Crystal record: Cu8Li3Zn3 (C2/m)

Cu8Li3Zn3 was modelled from Cu4Zn3 (Immm) by replacing 50% of the Zn by Li in an ordered pattern.

Structure relaxed by r2SCAN in our DFT code. Also run on that structure: the hybrid HSE06 (our DFT code). Relaxed separately: PBEsol (our DFT code).

Computing times, on virtual CPUs of a shared AMD EPYC server
Method | k-points | One run
r2SCAN (our DFT code) | 8×8×8 | 2 min on 2 CPUs
r2SCAN (VASP) | 8×8×8 | not given
PBEsol (our DFT code) | 8×8×8 | 90 s on 2 CPUs
r2SCAN+D3(BJ) (our DFT code) | 8×8×8 | 74 s on 2 CPUs
HSE06 (our DFT code) | 8×8×8 | 79 s on 16 CPUs
One run is the wall time to compute the 14-atom cell from scratch, at fixed geometry with those k-points, plus any analysis of its bands, orbitals and charges, which differs between methods.

HSE06 tends to make a metal's bands too wide and its moments too large, so a GGA is often nearer to measurement. The density of states is a broadened average over interpolated bands, and can be 20% or more from the value at the Fermi level itself.

The crystal is monoclinic (C2/m). Its primitive cell in extended XYZ format, in Å:
14
Lattice="2.5837 3.5967 0 2.5834 -3.5966 0 -1.2918 -1.7983 -9.0575" pbc="T T T"
Cu 1.292 -1.798 -3.872
Cu 1.292 1.798 -3.904
Cu 0 0 -5.154
Cu 2.584 0 -5.186
Cu 1.292 -1.798 -1.29
Cu 1.292 1.798 -1.297
Cu 0 0 -7.761
Cu 2.584 0 -7.768
Li 0 0 0
Li 1.292 -1.798 -6.43
Li 2.584 0 -2.628
Zn 2.584 0 0
Zn 1.292 1.798 -6.442
Zn 0 0 -2.615

At 0 K, PBEsol finds no imaginary vibration at the zone centre. Its r2SCAN energy of mixing from Cu4Zn3 and Cu4Li3 in the Immm structure is −44 meV/atom.

Property | Method and value
Formation energy (eV/atom) | r2SCAN gives −0.079, PBEsol gives −0.084
Volume per atom (Å³) | r2SCAN gives 12.02, PBEsol gives 11.86
Bulk modulus (GPa) | PBEsol gives 108
Density of states within 0.4 eV of E_F (states/eV per atom) | r2SCAN gives 0.27, HSE06 gives 0.23, PBEsol gives 0.28
Shear modulus (GPa) | PBEsol gives 46
Debye temperature from elasticity (K) | PBEsol gives 368

It has no band gap in r2SCAN. It has none in HSE06 either.